Relaxed structures: K3ZnF6

One point defect at a time was put into K3ZnF6: F interstitial; Li interstitial. The perfect cell has 30 atoms. Its lattice was held, and the atoms relaxed.

K3ZnF6 (I4/m), relaxed in r2SCAN:
{"group": "I4/m", "cell": {"a": 6.014, "c": 8.949}, "sites": [["F", "4e", 0, 0, 0.2791], ["F", "8h", 0.1383, 0.288, 0.5], ["K", "2a", 0, 0, 0], ["K", "4d", 0, 0.5, 0.25], ["Zn", "2b", 0, 0, 0.5]]}

K3ZnF6 (I4/m), relaxed in PBEsol:
{"group": "I4/m", "cell": {"a": 6.034, "c": 8.91}, "sites": [["F", "4e", 0, 0, 0.2786], ["F", "8h", 0.1387, 0.2891, 0.5], ["K", "2a", 0, 0, 0], ["K", "4d", 0, 0.5, 0.25], ["Zn", "2b", 0, 0, 0.5]]}

A neutral F interstitial in K3ZnF6 (I4/m), 30-atom cell, relaxed in r2SCAN:
{"group": "P-1", "cell": {"a": 6.014, "b": 6.014, "c": 14.081, "alpha": 102.33, "beta": 102.33, "gamma": 90.0}, "sites": [["F", "1c", 0, 0.5, 0], ["F", "2i", 0.0267, 0.8972, 0.8272], ["F", "2i", 0.0645, 0.6812, 0.2211], ["F", "2i", 0.1953, 0.2908, 0.9757], ["F", "2i", 0.1965, 0.0148, 0.6759], ["F", "2i", 0.2136, 0.6428, 0.4811], ["F", "2i", 0.3494, 0.2302, 0.5123], ["F", "2i", 0.3787, 0.4194, 0.8284], ["F", "2i", 0.4453, 0.3842, 0.3551], ["F", "2i", 0.4693, 0.0052, 0.8709], ["K", "1b", 0, 0, 0.5], ["K", "2i", 0.1216, 0.5699, 0.6614], ["K", "2i", 0.2933, 0.3459, 0.1738], ["K", "2i", 0.3006, 0.7535, 0.9697], ["K", "2i", 0.3957, 0.934, 0.3449], ["Zn", "1h", 0.5, 0.5, 0.5], ["Zn", "2i", 0.1981, 0.1497, 0.8142]]}

A neutral F interstitial in K3ZnF6 (I4/m), 30-atom cell, relaxed in PBEsol:
{"group": "P-1", "cell": {"a": 6.034, "b": 6.034, "c": 14.03, "alpha": 102.42, "beta": 102.42, "gamma": 90.0}, "sites": [["F", "1c", 0, 0.5, 0], ["F", "2i", 0.0276, 0.8954, 0.8274], ["F", "2i", 0.0633, 0.6839, 0.2247], ["F", "2i", 0.1975, 0.2925, 0.9729], ["F", "2i", 0.199, 0.0093, 0.6757], ["F", "2i", 0.213, 0.6434, 0.4795], ["F", "2i", 0.3476, 0.2304, 0.5128], ["F", "2i", 0.3813, 0.4171, 0.8259], ["F", "2i", 0.4474, 0.381, 0.3549], ["F", "2i", 0.4713, 0.0042, 0.8724], ["K", "1b", 0, 0, 0.5], ["K", "2i", 0.1239, 0.5699, 0.6608], ["K", "2i", 0.2895, 0.3486, 0.1734], ["K", "2i", 0.3018, 0.7496, 0.9685], ["K", "2i", 0.3981, 0.935, 0.3455], ["Zn", "1h", 0.5, 0.5, 0.5], ["Zn", "2i", 0.1995, 0.1485, 0.8144]]}

A neutral Li interstitial in K3ZnF6 (I4/m), 30-atom cell, relaxed in r2SCAN:
{"group": "P-1", "cell": {"a": 6.014, "b": 6.014, "c": 14.081, "alpha": 102.33, "beta": 102.33, "gamma": 90.0}, "sites": [["F", "2i", 0.0323, 0.102, 0.1721], ["F", "2i", 0.0493, 0.1381, 0.6914], ["F", "2i", 0.1469, 0.6631, 0.1296], ["F", "2i", 0.2075, 0.2568, 0.9941], ["F", "2i", 0.2676, 0.4722, 0.8466], ["F", "2i", 0.271, 0.2609, 0.4618], ["F", "2i", 0.292, 0.7152, 0.5552], ["F", "2i", 0.3958, 0.561, 0.3637], ["F", "2i", 0.4135, 0.0106, 0.8418], ["K", "1b", 0, 0, 0.5], ["K", "2i", 0.0483, 0.5759, 0.6682], ["K", "2i", 0.2867, 0.8307, 0.993], ["K", "2i", 0.3788, 0.358, 0.1845], ["K", "2i", 0.4086, 0.9495, 0.3189], ["Li", "1c", 0, 0.5, 0], ["Zn", "1h", 0.5, 0.5, 0.5], ["Zn", "2i", 0.1308, 0.1795, 0.8376]]}

A neutral Li interstitial in K3ZnF6 (I4/m), 30-atom cell, relaxed in PBEsol:
{"group": "P-1", "cell": {"a": 6.034, "b": 6.034, "c": 14.03, "alpha": 102.42, "beta": 102.42, "gamma": 90.0}, "sites": [["F", "2i", 0.0378, 0.1015, 0.1753], ["F", "2i", 0.0498, 0.1456, 0.6911], ["F", "2i", 0.1495, 0.6617, 0.13], ["F", "2i", 0.2004, 0.2528, 0.9943], ["F", "2i", 0.2676, 0.476, 0.8495], ["F", "2i", 0.2685, 0.2602, 0.4611], ["F", "2i", 0.294, 0.7169, 0.557], ["F", "2i", 0.3946, 0.5619, 0.3636], ["F", "2i", 0.4119, 0.0105, 0.8426], ["K", "1b", 0, 0, 0.5], ["K", "2i", 0.0463, 0.5772, 0.6685], ["K", "2i", 0.2814, 0.8351, 0.9935], ["K", "2i", 0.3812, 0.3582, 0.1839], ["K", "2i", 0.4046, 0.9489, 0.3193], ["Li", "1c", 0, 0.5, 0], ["Zn", "1h", 0.5, 0.5, 0.5], ["Zn", "2i", 0.1298, 0.1809, 0.8376]]}
